Relaxed structures: CrIr3

In CrIr3, one Ir atom in 24 was replaced by V, Nb or Ta. All runs used one cell of 32 atoms, in which the atoms and the lattice relaxed.

V substituting for Ir in CrIr3 (Pm-3m), 1 in 24, spin-polarized, relaxed in r2SCAN:
{"group": "P4/mmm", "cell": {"a": 7.633, "c": 7.568}, "sites": [["Cr", "4j", 0.2546, 0.2546, 0], ["Cr", "4k", 0.2493, 0.2493, 0.5], ["Ir", "1b", 0, 0, 0.5], ["Ir", "1c", 0.5, 0.5, 0], ["Ir", "1d", 0.5, 0.5, 0.5], ["Ir", "2e", 0, 0.5, 0.5], ["Ir", "2f", 0, 0.5, 0], ["Ir", "8s", 0, 0.2483, 0.2454], ["Ir", "8t", 0.2498, 0.5, 0.2505], ["V", "1a", 0, 0, 0]]}

V substituting for Ir in CrIr3 (Pm-3m), 1 in 24, spin-polarized, relaxed in PBEsol:
{"group": "P4/mmm", "cell": {"a": 7.557, "c": 7.527}, "sites": [["Cr", "4j", 0.2508, 0.2508, 0], ["Cr", "4k", 0.2503, 0.2503, 0.5], ["Ir", "1b", 0, 0, 0.5], ["Ir", "1c", 0.5, 0.5, 0], ["Ir", "1d", 0.5, 0.5, 0.5], ["Ir", "2e", 0, 0.5, 0.5], ["Ir", "2f", 0, 0.5, 0], ["Ir", "8s", 0, 0.2489, 0.2469], ["Ir", "8t", 0.2499, 0.5, 0.2504], ["V", "1a", 0, 0, 0]]}

Nb substituting for Ir in CrIr3 (Pm-3m), 1 in 24, spin-polarized, relaxed in r2SCAN:
{"group": "P4/mmm", "cell": {"a": 7.658, "c": 7.603}, "sites": [["Cr", "4j", 0.2579, 0.2579, 0], ["Cr", "4k", 0.2492, 0.2492, 0.5], ["Ir", "1b", 0, 0, 0.5], ["Ir", "1c", 0.5, 0.5, 0], ["Ir", "1d", 0.5, 0.5, 0.5], ["Ir", "2e", 0, 0.5, 0.5], ["Ir", "2f", 0, 0.5, 0], ["Ir", "8s", 0, 0.251, 0.2492], ["Ir", "8t", 0.2499, 0.5, 0.2505], ["Nb", "1a", 0, 0, 0]]}

Nb substituting for Ir in CrIr3 (Pm-3m), 1 in 24, spin-polarized, relaxed in PBEsol:
{"group": "P4/mmm", "cell": {"a": 7.579, "c": 7.562}, "sites": [["Cr", "4j", 0.2551, 0.2551, 0], ["Cr", "4k", 0.2498, 0.2498, 0.5], ["Ir", "1b", 0, 0, 0.5], ["Ir", "1c", 0.5, 0.5, 0], ["Ir", "1d", 0.5, 0.5, 0.5], ["Ir", "2e", 0, 0.5, 0.5], ["Ir", "2f", 0, 0.5, 0], ["Ir", "8s", 0, 0.2514, 0.2509], ["Ir", "8t", 0.25, 0.5, 0.2502], ["Nb", "1a", 0, 0, 0]]}

Ta substituting for Ir in CrIr3 (Pm-3m), 1 in 24, spin-polarized, relaxed in r2SCAN:
{"group": "P4/mmm", "cell": {"a": 7.659, "c": 7.599}, "sites": [["Cr", "4j", 0.258, 0.258, 0], ["Cr", "4k", 0.2492, 0.2492, 0.5], ["Ir", "1b", 0, 0, 0.5], ["Ir", "1c", 0.5, 0.5, 0], ["Ir", "1d", 0.5, 0.5, 0.5], ["Ir", "2e", 0, 0.5, 0.5], ["Ir", "2f", 0, 0.5, 0], ["Ir", "8s", 0, 0.251, 0.2489], ["Ir", "8t", 0.2499, 0.5, 0.2505], ["Ta", "1a", 0, 0, 0]]}

Ta substituting for Ir in CrIr3 (Pm-3m), 1 in 24, spin-polarized, relaxed in PBEsol:
{"group": "P4/mmm", "cell": {"a": 7.583, "c": 7.557}, "sites": [["Cr", "4j", 0.2559, 0.2559, 0], ["Cr", "4k", 0.2497, 0.2497, 0.5], ["Ir", "1b", 0, 0, 0.5], ["Ir", "1c", 0.5, 0.5, 0], ["Ir", "1d", 0.5, 0.5, 0.5], ["Ir", "2e", 0, 0.5, 0.5], ["Ir", "2f", 0, 0.5, 0], ["Ir", "8s", 0, 0.2514, 0.2505], ["Ir", "8t", 0.25, 0.5, 0.2502], ["Ta", "1a", 0, 0, 0]]}
